Relaxed structures: Ni3O4

One point defect at a time was put into Ni3O4: O vacancy (4-fold site); O vacancy (5-fold site); Ni vacancy (site 2 of 2). The perfect cell has 28 atoms. Its lattice was held, and the atoms relaxed.

A neutral O vacancy (4-fold site) in Ni3O4 (Cmmm), 28-atom cell, spin-polarized, relaxed in r2SCAN (doubtful):
{"group": "Imm2", "cell": {"a": 7.884, "b": 11.415, "c": 5.839}, "sites": [["Ni", "4c", 0.2491, 0.5, 0.2497], ["Ni", "4c", 0.2492, 0.5, 0.7594], ["Ni", "4d", 0, 0.1239, 0.0027], ["Ni", "4d", 0, 0.3773, 0.9889], ["Ni", "8e", 0.2475, 0.2516, 0.251], ["O", "2a", 0, 0, 0.2094], ["O", "2a", 0, 0, 0.7891], ["O", "2b", 0, 0.5, 0.1921], ["O", "4d", 0, 0.2391, 0.2224], ["O", "4d", 0, 0.2473, 0.7912], ["O", "8e", 0.2326, 0.3764, 0.9941], ["O", "8e", 0.2354, 0.1232, 0.0031]]}

A neutral O vacancy (4-fold site) in Ni3O4 (Cmmm), 28-atom cell, spin-polarized, relaxed in PBEsol (doubtful):
{"group": "Imm2", "cell": {"a": 7.846, "b": 11.39, "c": 5.848}, "sites": [["Ni", "4c", 0.2487, 0.5, 0.7585], ["Ni", "4c", 0.249, 0.5, 0.2497], ["Ni", "4d", 0, 0.1241, 0.005], ["Ni", "4d", 0, 0.3783, 0.9849], ["Ni", "8e", 0.2467, 0.2524, 0.2504], ["O", "2a", 0, 0, 0.2167], ["O", "2a", 0, 0, 0.7933], ["O", "2b", 0, 0.5, 0.1895], ["O", "4d", 0, 0.2427, 0.2216], ["O", "4d", 0, 0.2479, 0.7911], ["O", "8e", 0.235, 0.378, 0.9909], ["O", "8e", 0.2375, 0.1226, 0.0064]]}

A neutral O vacancy (5-fold site) in Ni3O4 (Cmmm), 28-atom cell, spin-polarized, relaxed in r2SCAN (doubtful):
{"group": "Imm2", "cell": {"a": 5.839, "b": 11.415, "c": 7.884}, "sites": [["Ni", "2a", 0, 0, 0.999], ["Ni", "2b", 0, 0.5, 0.0114], ["Ni", "4d", 0, 0.2496, 0.0003], ["Ni", "8e", 0.2471, 0.3765, 0.7504], ["Ni", "8e", 0.2481, 0.3765, 0.247], ["O", "2a", 0, 0, 0.2323], ["O", "2a", 0, 0, 0.7647], ["O", "2b", 0, 0.5, 0.7549], ["O", "4d", 0, 0.2487, 0.7676], ["O", "4d", 0, 0.2518, 0.2344], ["O", "8e", 0.2084, 0.3758, 0.004], ["O", "8e", 0.2102, 0.1238, 0.9976]]}

A neutral O vacancy (5-fold site) in Ni3O4 (Cmmm), 28-atom cell, spin-polarized, relaxed in PBEsol (doubtful):
{"group": "Imm2", "cell": {"a": 5.848, "b": 11.39, "c": 7.846}, "sites": [["Ni", "2a", 0, 0, 0.9975], ["Ni", "2b", 0, 0.5, 0.0145], ["Ni", "4d", 0, 0.2498, 0.9993], ["Ni", "8e", 0.2455, 0.3772, 0.2473], ["Ni", "8e", 0.2474, 0.3758, 0.7509], ["O", "2a", 0, 0, 0.2323], ["O", "2a", 0, 0, 0.7626], ["O", "2b", 0, 0.5, 0.7564], ["O", "4d", 0, 0.2498, 0.2363], ["O", "4d", 0, 0.2557, 0.7641], ["O", "8e", 0.2097, 0.3758, 0.007], ["O", "8e", 0.2114, 0.1249, 0.9949]]}

A neutral Ni vacancy (site 2 of 2) in Ni3O4 (Cmmm), 28-atom cell, spin-polarized, relaxed in r2SCAN (doubtful):
{"group": "C2/m", "cell": {"a": 9.811, "b": 11.415, "c": 5.839, "beta": 126.53}, "sites": [["Ni", "2a", 0, 0, 0], ["Ni", "2c", 0, 0, 0.5], ["Ni", "2d", 0, 0.5, 0.5], ["Ni", "4g", 0, 0.2614, 0], ["Ni", "4h", 0, 0.2484, 0.5], ["Ni", "8j", 0.2489, 0.3759, 0.9966], ["O", "4i", 0.2416, 0, 0.7884], ["O", "4i", 0.2499, 0, 0.2113], ["O", "8j", 0.015, 0.125, 0.7695], ["O", "8j", 0.0175, 0.3696, 0.7507], ["O", "8j", 0.248, 0.2532, 0.2077]]}

A neutral Ni vacancy (site 2 of 2) in Ni3O4 (Cmmm), 28-atom cell, spin-polarized, relaxed in PBEsol (doubtful):
{"group": "C2/m", "cell": {"a": 9.786, "b": 11.39, "c": 5.848, "beta": 126.7}, "sites": [["Ni", "2a", 0, 0, 0], ["Ni", "2c", 0, 0, 0.5], ["Ni", "2d", 0, 0.5, 0.5], ["Ni", "4g", 0, 0.2621, 0], ["Ni", "4h", 0, 0.2486, 0.5], ["Ni", "8j", 0.2499, 0.1244, 0.9999], ["O", "4i", 0.2335, 0, 0.773], ["O", "4i", 0.2458, 0, 0.2047], ["O", "8j", 0.0119, 0.1269, 0.7534], ["O", "8j", 0.0164, 0.3681, 0.7432], ["O", "8j", 0.2432, 0.2521, 0.2034]]}
